Computed properties of In4NPAs2 (P-4m2)

In4NPAs2 was modelled from Ga4NPAs2 (P-4m2; itself made from GaP by substitution) by replacing Ga by In.

How was it computed?
r2SCAN: meta-GGA DFT (our DFT code), gave the structure
HSE06: hybrid DFT (VASP), at the r2SCAN geometry
PBEsol: plane-wave DFT (our DFT code), relaxed for itself

Computing times, on virtual CPUs of a shared AMD EPYC server
Method | k-points | One run
r2SCAN (our DFT code) | 6×6×2 | 43 s on 1 CPU
PBEsol (our DFT code) | 6×6×2 | 21 s on 1 CPU
SCAN (VASP) | 6×6×2 | not given
TASK (VASP) | 6×6×2 | not given
PBE0-1/3 (VASP) | 3×3×1 | not given
HSE06 (VASP) | 3×3×1 | not given
One run is the wall time to compute the 8-atom cell from scratch, at fixed geometry with those k-points, plus any analysis of its bands, orbitals and charges, which differs between methods.

The formation energy's elemental references include orthorhombic P. The hardness isn't simulated, but is estimated as 0.151 times the shear modulus, by Teter's empirical rule. In tests on known covalent crystals, that was typically within 20% of the measured hardness, and at times 50% off. It leaves out the hardening of real samples by alloying, dopants and other defects. A review of the runs doubts the band gap from PBE0-1/3 (VASP), as the run may have ended in a false, metastable or unconverged electronic or spin state. A review of the runs doubts the band gap from HSE06 (VASP) and PBE0-1/3 (VASP), as the k-mesh, or the interpolation on it, may be too coarse.

Where are the atoms?
The crystal is tetragonal (P-4m2). Its primitive cell in POSCAR format:
In4NPAs2
1.0
4.0976 0 0
0 4.0976 0
0 0 11.4494
N P In As
1 1 4 2
Direct
0 0 0.5
0 0 0
0.5 0 0.8679
0 0.5 0.1321
0.5 0 0.4113
0 0.5 0.5887
0.5 0.5 0.2714
0.5 0.5 0.7286

What is known of its stability?
At 0 K, r2SCAN finds no imaginary vibration at the zone centre.

What does the calculation predict?
Property | r2SCAN | HSE06 | PBEsol
Band gap (eV) | 0.00 | 0.17 | 0.00
Formation energy (eV/atom) | −0.179 | n/a | −0.023
Volume per atom (Å³) | 24.03 | n/a | 23.76
Bulk modulus (GPa) | n/a | n/a | 71
Vickers hardness estimate (GPa) | n/a | n/a | 4.4

It has no band gap in r2SCAN. PBE0-1/3 typically makes a semiconductor's gap 1.1 eV too wide. The hybrid PBE0-1/3 in the program VASP disagrees on the band gap, giving 0.65 eV.